Relaxed structures: Zr6TiGeO16

In Zr6TiGeO16, every Ti atom was replaced by Si, Nb or Hf. Each began in the structure of Zr6TiGeO16, and the atoms and the lattice relaxed within its symmetry.

Zr6TiGeO16 (C2), relaxed in PBE (VASP):
{"group": "C2", "cell": {"a": 11.733, "b": 5.061, "c": 10.125, "beta": 115.72}, "sites": [["Ge", "2a", 0, 0.0015, 0], ["O", "4c", 0.0881, 0.7879, 0.936], ["O", "4c", 0.0891, 0.2243, 0.6555], ["O", "4c", 0.09, 0.2137, 0.1525], ["O", "4c", 0.0912, 0.7729, 0.4356], ["O", "4c", 0.1568, 0.708, 0.7265], ["O", "4c", 0.1582, 0.2899, 0.4304], ["O", "4c", 0.1605, 0.3077, 0.9299], ["O", "4c", 0.1617, 0.6949, 0.232], ["Ti", "2b", 0, 0.9968, 0.5], ["Zr", "4c", 0.001, 0.4998, 0.2498], ["Zr", "4c", 0.2478, 0.4979, 0.6245], ["Zr", "4c", 0.2485, 0.0039, 0.8746]]}

Zr6SiGeO16 (C2), held on the lattice of Zr6TiGeO16, relaxed in PBE (VASP):
{"group": "C2", "cell": {"a": 11.733, "b": 5.061, "c": 10.125, "beta": 115.72}, "sites": [["Ge", "2a", 0, 0.9984, 0], ["O", "4c", 0.0828, 0.8002, 0.4409], ["O", "4c", 0.0835, 0.2002, 0.6424], ["O", "4c", 0.0877, 0.2154, 0.1517], ["O", "4c", 0.0887, 0.7825, 0.9375], ["O", "4c", 0.1601, 0.3008, 0.9266], ["O", "4c", 0.1602, 0.6973, 0.2338], ["O", "4c", 0.1629, 0.3151, 0.4274], ["O", "4c", 0.163, 0.6866, 0.7362], ["Si", "2b", 0, 0.0006, 0.5], ["Zr", "4c", 0.0004, 0.4999, 0.747], ["Zr", "4c", 0.2487, 0.0041, 0.3745], ["Zr", "4c", 0.2488, 0.4983, 0.1248]]}
